Relaxed structures: Sn2NiF6

Films of Sn2NiF6 with (10-10) faces were cut to different thicknesses. Each has the bulk's composition, and bare surfaces. Indices refer to the conventional cell of the ordered crystal (P-3). The in-plane lattice was held at the bulk's, and all atoms relaxed.

Sn2NiF6 (P-3), spin-polarized, relaxed in HSE06:
{"group": "P-3", "cell": {"a": 5.924, "c": 4.735}, "sites": [["F", "6g", 0.1164, 0.7639, 0.1866], ["Ni", "1a", 0, 0, 0], ["Sn", "2d", "1/3", "2/3", 0.8715]]}

Sn2NiF6 (P-3), spin-polarized, relaxed in PBEsol:
{"group": "P-3", "cell": {"a": 5.783, "c": 4.326}, "sites": [["F", "6g", 0.1064, 0.7552, 0.2093], ["Ni", "1a", 0, 0, 0], ["Sn", "2d", "1/3", "2/3", 0.8224]]}

Sn2NiF6 (P-3), spin-polarized, relaxed in r2SCAN:
{"group": "P-3", "cell": {"a": 5.85, "c": 4.44}, "sites": [["F", "6g", 0.1177, 0.7643, 0.2006], ["Ni", "1a", 0, 0, 0], ["Sn", "2d", "1/3", "2/3", 0.8495]]}

The (10-10) surface of Sn2NiF6 (P-3), 5.1 Å film, spin-polarized, relaxed in HSE06:
9
Lattice="5.9247 0 0 0 4.7394 0 0 0 16.5345" pbc="T T F"
Sn 5.779 3.114 6.607
F 4.414 0.084 6.924
F 1.59 4.295 6.929
F 1.191 1.969 8.11
Ni 2.962 0 8.267
F 4.734 2.77 8.424
F 4.335 0.444 9.606
F 1.51 4.655 9.611
Sn 0.146 1.626 9.927

The (10-10) surface of Sn2NiF6 (P-3), 5.1 Å film, spin-polarized, relaxed in PBEsol:
9
Lattice="5.7831 0 0 0 4.3249 0 0 0 16.5345" pbc="T T F"
Sn 5.622 2.819 6.586
F 1.758 3.767 6.785
F 4.384 0.372 6.954
F 1.169 1.601 8.068
Ni 2.892 0 8.267
F 4.614 2.724 8.467
F 1.399 3.952 9.58
F 4.025 0.558 9.75
Sn 0.161 1.506 9.949

The (10-10) surface of Sn2NiF6 (P-3), 5.1 Å film, spin-polarized, relaxed in r2SCAN:
9
Lattice="5.8512 0 0 0 4.4382 0 0 0 16.5345" pbc="T T F"
Sn 5.732 2.888 6.587
F 1.675 4.021 6.825
F 4.458 0.221 6.989
F 1.209 1.826 8.117
Ni 2.926 0 8.267
F 4.642 2.612 8.418
F 1.393 4.217 9.546
F 4.176 0.417 9.709
Sn 0.119 1.55 9.947

The (10-10) surface of Sn2NiF6 (P-3), 10.1 Å film, spin-polarized, relaxed in HSE06:
18
Lattice="5.9247 0 0 0 4.7394 0 0 0 21.6019" pbc="T T F"
Sn 5.814 4.029 6.609
F 2.014 3.426 6.94
F 4.122 0.724 7.024
F 0.971 0.831 7.65
Ni 2.789 4.664 8.19
F 5.048 3.725 8.601
F 1.557 3.922 9.64
Sn 5.909 0.726 9.934
F 3.5 0.721 9.964
F 5.387 4.018 11.638
Sn 2.978 4.014 11.668
F 1.405 0.818 11.962
F 3.839 1.014 13.001
Ni 0.173 0.076 13.412
F 1.991 3.909 13.952
F 4.765 4.016 14.578
F 0.949 1.314 14.662
Sn 3.073 0.711 14.993

The (10-10) surface of Sn2NiF6 (P-3), 10.1 Å film, spin-polarized, relaxed in PBEsol:
18
Lattice="5.7831 0 0 0 4.3249 0 0 0 21.6019" pbc="T T F"
Sn 5.66 3.532 6.715
F 2.088 3.161 6.853
F 4.119 0.814 7.053
F 0.948 0.831 7.785
Ni 2.808 4.271 8.239
F 4.705 3.317 8.692
F 1.528 3.43 9.606
F 3.359 0.847 9.988
Sn 5.78 0.83 9.997
Sn 2.895 3.495 11.605
F 5.316 3.478 11.614
F 1.363 0.895 11.996
F 3.97 1.008 12.91
Ni 0.084 0.054 13.363
F 1.944 3.494 13.817
F 4.556 3.511 14.549
F 0.803 1.164 14.749
Sn 3.015 0.793 14.887

The (10-10) surface of Sn2NiF6 (P-3), 10.1 Å film, spin-polarized, relaxed in r2SCAN:
18
Lattice="5.8512 0 0 0 4.4382 0 0 0 21.6019" pbc="T T F"
Sn 5.73 3.727 6.665
F 2.058 3.226 6.908
F 4.131 0.828 7.063
F 0.944 0.842 7.732
Ni 2.818 4.393 8.225
F 4.831 3.465 8.644
F 1.521 3.603 9.613
F 3.408 0.797 10.001
Sn 5.845 0.78 9.976
F 5.369 3.641 11.601
Sn 2.932 3.658 11.625
F 1.405 0.835 11.989
F 3.945 0.973 12.958
Ni 0.107 0.045 13.377
F 1.982 3.596 13.87
F 4.645 3.611 14.539
F 0.867 1.212 14.694
Sn 3.047 0.711 14.937

The (10-10) surface of Sn2NiF6 (P-3), 15.2 Å film, spin-polarized, relaxed in HSE06:
27
Lattice="5.9247 0 0 0 4.7394 0 0 0 26.6694" pbc="T T F"
Sn 5.617 4.194 6.619
F 1.789 3.481 6.82
F 3.924 0.718 7.208
F 0.782 0.809 7.877
Ni 2.529 4.57 8.223
F 4.957 3.381 8.525
F 1.595 3.348 9.562
F 3.12 0.712 9.913
Sn 5.891 2.091 10.053
Sn 2.94 4.21 11.621
F 5.734 3.531 11.676
F 1.432 0.889 12.188
F 4.301 0.892 12.535
Ni 0 0 13.335
F 1.623 3.848 14.134
F 4.493 3.851 14.482
Sn 2.985 0.529 15.049
F 0.191 1.208 14.994
Sn 0.033 2.648 16.616
F 2.805 4.027 16.757
F 4.329 1.391 17.108
F 0.967 1.359 18.145
Ni 3.395 0.17 18.447
F 5.143 3.93 18.793
F 2.001 4.022 19.462
F 4.135 1.259 19.85
Sn 0.308 0.546 20.05

The (10-10) surface of Sn2NiF6 (P-3), 15.2 Å film, spin-polarized, relaxed in PBEsol:
27
Lattice="5.7831 0 0 0 4.3249 0 0 0 26.6694" pbc="T T F"
Sn 5.589 3.635 6.735
F 1.996 3.15 6.824
F 4.021 0.786 7.18
F 0.892 0.787 7.926
Ni 2.706 4.159 8.287
F 4.642 3.112 8.675
F 1.536 3.108 9.589
F 3.206 0.759 9.993
Sn 5.748 1.643 10.076
Sn 2.871 3.661 11.646
F 5.43 3.227 11.661
F 1.33 0.913 12.121
F 4.103 0.884 12.706
Ni 0 0 13.335
F 1.68 3.441 13.963
F 4.453 3.412 14.548
Sn 2.912 0.664 15.023
F 0.353 1.098 15.008
Sn 0.035 2.682 16.594
F 2.577 3.565 16.677
F 4.247 1.217 17.08
F 1.141 1.213 17.994
Ni 3.077 0.166 18.383
F 4.891 3.538 18.743
F 1.762 3.539 19.49
F 3.788 1.175 19.845
Sn 0.194 0.69 19.935

The (10-10) surface of Sn2NiF6 (P-3), 15.2 Å film, spin-polarized, relaxed in r2SCAN:
27
Lattice="5.8512 0 0 0 4.4382 0 0 0 26.6694" pbc="T T F"
Sn 5.596 3.809 6.69
F 1.907 3.213 6.826
F 3.993 0.771 7.221
F 0.836 0.789 7.873
Ni 2.63 4.266 8.252
F 4.758 3.185 8.638
F 1.524 3.15 9.545
F 3.105 0.751 9.956
Sn 5.803 1.799 10.065
Sn 2.892 3.859 11.626
F 5.643 3.279 11.679
F 1.41 0.898 12.186
F 4.207 0.878 12.587
Ni 0 0 13.335
F 1.644 3.56 14.082
F 4.441 3.541 14.484
Sn 2.959 0.579 15.044
F 0.209 1.159 14.99
Sn 0.049 2.639 16.604
F 2.746 3.687 16.713
F 4.327 1.288 17.124
F 1.093 1.254 18.031
Ni 3.221 0.173 18.418
F 5.016 3.649 18.796
F 1.858 3.667 19.448
F 3.944 1.225 19.844
Sn 0.255 0.629 19.98

The (10-10) surface of Sn2NiF6 (P-3), 20.3 Å film, spin-polarized, relaxed in HSE06:
36
Lattice="5.9247 0 0 0 4.7394 0 0 0 31.7368" pbc="T T F"
Sn 5.64 4.146 6.567
F 1.801 3.418 6.785
F 3.938 0.643 7.182
F 0.8 0.744 7.849
Ni 2.548 4.491 8.199
F 4.985 3.294 8.455
F 1.605 3.267 9.522
F 3.147 0.631 9.884
Sn 5.9 1.996 9.99
F 5.721 3.453 11.633
Sn 2.954 4.115 11.603
F 1.427 0.812 12.128
F 4.306 0.79 12.567
Ni 0.037 4.613 13.284
F 1.755 3.775 13.965
F 4.542 3.826 14.534
Sn 2.958 0.573 15.018
F 0.371 0.846 15.092
F 2.591 3.893 16.645
Sn 0.004 4.167 16.719
F 4.345 0.913 17.203
F 1.207 0.965 17.772
Ni 2.926 0.126 18.453
F 4.581 3.95 19.17
F 1.535 3.927 19.609
Sn 0.008 0.625 20.133
F 3.166 1.287 20.104
Sn 2.987 2.743 21.747
F 5.74 4.108 21.853
F 1.357 1.473 22.215
F 3.902 1.445 23.282
Ni 0.414 0.249 23.538
F 2.163 3.995 23.888
F 4.949 4.096 24.555
F 1.162 1.321 24.952
Sn 3.248 0.594 25.17

The (10-10) surface of Sn2NiF6 (P-3), 20.3 Å film, spin-polarized, relaxed in PBEsol:
36
Lattice="5.7831 0 0 0 4.3249 0 0 0 31.7368" pbc="T T F"
Sn 5.597 3.604 6.76
F 2.003 3.122 6.854
F 4.029 0.754 7.208
F 0.897 0.761 7.95
Ni 2.713 4.132 8.317
F 4.651 3.08 8.701
F 1.536 3.082 9.612
F 3.214 0.738 10.017
Sn 5.754 1.61 10.093
F 5.44 3.196 11.684
Sn 2.878 3.625 11.68
F 1.339 0.88 12.158
F 4.116 0.844 12.764
Ni 0.022 4.256 13.36
F 1.738 3.388 13.93
F 4.472 3.401 14.61
Sn 2.89 0.75 15.037
F 0.411 0.887 15.115
F 2.481 3.438 16.622
Sn 0.001 3.575 16.7
F 4.203 0.924 17.127
F 1.153 0.937 17.806
Ni 2.87 0.069 18.377
F 4.559 3.481 18.973
F 1.553 3.444 19.579
Sn 0.013 0.699 20.056
F 3.235 1.129 20.053
Sn 2.92 2.715 21.644
F 5.461 3.587 21.72
F 1.356 1.243 22.125
F 4.024 1.245 23.036
Ni 0.179 0.193 23.42
F 1.995 3.564 23.787
F 4.646 3.571 24.529
F 0.889 1.203 24.883
Sn 3.078 0.721 24.977

The (10-10) surface of Sn2NiF6 (P-3), 20.3 Å film, spin-polarized, relaxed in r2SCAN:
36
Lattice="5.8512 0 0 0 4.4382 0 0 0 31.7368" pbc="T T F"
Sn 5.625 3.782 6.684
F 1.935 3.186 6.822
F 4.022 0.739 7.227
F 0.863 0.759 7.872
Ni 2.66 4.228 8.256
F 4.777 3.146 8.627
F 1.533 3.111 9.532
F 3.127 0.712 9.961
Sn 5.821 1.752 10.043
Sn 2.913 3.804 11.635
F 5.647 3.233 11.666
F 1.419 0.852 12.179
F 4.227 0.812 12.632
Ni 0.037 4.346 13.327
F 1.747 3.495 13.975
F 4.491 3.53 14.556
Sn 2.925 0.645 15.03
F 0.37 0.865 15.113
F 2.556 3.573 16.624
Sn 0 3.793 16.707
F 4.286 0.908 17.181
F 1.179 0.943 17.762
Ni 2.888 0.093 18.41
F 4.55 3.626 19.105
F 1.506 3.586 19.558
Sn 0.013 0.634 20.102
F 3.13 1.205 20.071
Sn 2.956 2.686 21.694
F 5.65 3.726 21.776
F 1.393 1.327 22.205
F 4 1.292 23.11
Ni 0.266 0.21 23.48
F 2.062 3.679 23.865
F 4.755 3.699 24.51
F 0.991 1.252 24.915
Sn 3.152 0.656 25.053
